Relaxed structures: HfZr2TiO8

In HfZr2TiO8, every O atom was replaced by S or Se. Each began in the structure of HfZr2TiO8, and the atoms and the lattice relaxed within its symmetry.

HfZr2TiO8 (I-42m), relaxed in PBEsol:
{"group": "I-42m", "cell": {"a": 5.016, "c": 10.365}, "sites": [["Hf", "2b", 0, 0, 0.5], ["O", "8i", 0.2072, 0.2072, 0.3443], ["O", "8i", 0.2233, 0.2233, 0.0923], ["Ti", "2a", 0, 0, 0], ["Zr", "4d", 0, 0.5, 0.25]]}

HfZr2TiS8 (I-42m), unstable to distortion according to a learned potential, relaxed in PBEsol:
{"group": "I-42m", "cell": {"a": 6.125, "c": 12.643}, "sites": [["Hf", "2b", 0, 0, 0.5], ["S", "8i", 0.1964, 0.1964, 0.3421], ["S", "8i", 0.2269, 0.2269, 0.0947], ["Ti", "2a", 0, 0, 0], ["Zr", "4d", 0, 0.5, 0.25]]}

HfZr2TiS8 (I-42m), unstable to distortion according to a learned potential, relaxed in r2SCAN:
{"group": "I-42m", "cell": {"a": 6.177, "c": 12.876}, "sites": [["Hf", "2b", 0, 0, 0.5], ["S", "8i", 0.1945, 0.1945, 0.3396], ["S", "8i", 0.2264, 0.2264, 0.0914], ["Ti", "2a", 0, 0, 0], ["Zr", "4d", 0, 0.5, 0.25]]}

HfZr2TiSe8 (I-42m), unstable to distortion according to a learned potential, relaxed in PBEsol:
{"group": "I-42m", "cell": {"a": 6.447, "c": 13.257}, "sites": [["Hf", "2b", 0, 0, 0.5], ["Se", "8i", 0.1967, 0.1967, 0.3422], ["Se", "8i", 0.2276, 0.2276, 0.0956], ["Ti", "2a", 0, 0, 0], ["Zr", "4d", 0, 0.5, 0.25]]}

HfZr2TiSe8 (I-42m), unstable to distortion according to a learned potential, relaxed in r2SCAN:
{"group": "I-42m", "cell": {"a": 6.5, "c": 13.52}, "sites": [["Hf", "2b", 0, 0, 0.5], ["Se", "8i", 0.1937, 0.1937, 0.3391], ["Se", "8i", 0.2271, 0.2271, 0.0919], ["Ti", "2a", 0, 0, 0], ["Zr", "4d", 0, 0.5, 0.25]]}
